Relaxed structures: TaNbCN

Films of TaNbCN with (100) faces were cut to different thicknesses. Each has the bulk's composition, and bare surfaces. Indices refer to the conventional cell of the ordered crystal (Imm2). On the hexagonal axes of the simpler crystal in which Nb and Ta aren't told apart, (100) is of the type {11-20}. The in-plane lattice was held at the bulk's, and all atoms relaxed.

The (100) surface of TaNbCN (Imm2), 4.5 Å film, relaxed in PBE (VASP):
24
Lattice="5.205 0 0 0 11.4969 0 0 0 16.0061" pbc="T T F"
Nb 2.493 1.42 6.598
Ta 2.442 4.309 6.619
C 0.948 5.748 6.633
Ta 2.442 7.188 6.619
Nb 2.493 10.077 6.598
C 0.976 0 6.663
N 1.01 2.863 6.687
N 1.01 8.633 6.687
C 3.48 0 8.003
Ta 0.034 1.433 8.003
N 3.503 2.876 8.003
Nb 0.013 4.322 8.003
C 3.432 5.748 8.003
Nb 0.013 7.175 8.003
N 3.503 8.621 8.003
Ta 0.034 10.063 8.003
C 0.976 0 9.343
N 1.01 2.863 9.319
N 1.01 8.633 9.319
Nb 2.493 1.42 9.408
Ta 2.442 4.309 9.387
C 0.948 5.748 9.373
Ta 2.442 7.188 9.387
Nb 2.493 10.077 9.408

The (100) surface of TaNbCN (Imm2), 6.0 Å film, relaxed in PBE (VASP):
32
Lattice="5.205 0 0 0 11.4969 0 0 0 17.5092" pbc="T T F"
Nb 2.46 1.426 6.592
Nb 2.46 10.07 6.592
C 0.983 0 6.668
N 1.022 2.878 6.743
Ta 2.447 4.311 6.651
C 0.976 5.748 6.686
Ta 2.447 7.186 6.651
N 1.022 8.618 6.743
C 3.475 0 7.934
N 3.494 2.879 7.946
N 3.494 8.618 7.946
Ta 0.005 1.431 7.988
Nb 0.011 4.329 8.02
C 3.447 5.748 7.991
Nb 0.011 7.168 8.02
Ta 0.005 10.066 7.988
C 0.844 0 9.518
Nb 2.613 1.42 9.489
Ta 2.608 4.318 9.521
Ta 2.608 7.179 9.521
Nb 2.613 10.077 9.489
N 0.892 2.87 9.563
C 0.872 5.748 9.575
N 0.892 8.627 9.563
C 3.578 0 10.823
N 3.624 2.87 10.766
C 3.586 5.748 10.841
N 3.624 8.627 10.766
Ta 5.05 1.437 10.858
Nb 5.063 4.322 10.918
Nb 5.063 7.175 10.918
Ta 5.05 10.06 10.858

The (100) surface of TaNbCN (Imm2), 7.5 Å film, relaxed in PBE (VASP):
40
Lattice="5.205 0 0 0 11.4969 0 0 0 19.0122" pbc="T T F"
Nb 2.468 1.423 6.603
Ta 2.441 4.306 6.632
Ta 2.441 7.191 6.632
Nb 2.468 10.074 6.603
C 0.989 0 6.688
N 1.021 2.867 6.747
C 0.985 5.748 6.666
N 1.021 8.63 6.747
C 3.486 0 7.939
Ta 0.01 1.433 8.016
N 3.487 2.878 7.978
Nb 0.008 4.323 8.012
C 3.457 5.748 7.954
Nb 0.008 7.174 8.012
N 3.487 8.619 7.978
Ta 0.01 10.064 8.016
C 0.837 0 9.506
Nb 2.616 1.423 9.506
N 0.85 2.873 9.506
Ta 2.601 4.314 9.506
C 0.849 5.748 9.506
Ta 2.601 7.182 9.506
N 0.85 8.624 9.506
Nb 2.616 10.073 9.506
Ta 0.01 1.433 10.996
N 3.487 2.878 11.035
Nb 0.008 4.323 11
Nb 0.008 7.174 11
N 3.487 8.619 11.035
Ta 0.01 10.064 10.996
C 3.486 0 11.074
C 3.457 5.748 11.058
C 0.989 0 12.324
N 1.021 2.867 12.265
C 0.985 5.748 12.346
N 1.021 8.63 12.265
Nb 2.468 1.423 12.409
Ta 2.441 4.306 12.38
Ta 2.441 7.191 12.38
Nb 2.468 10.074 12.409
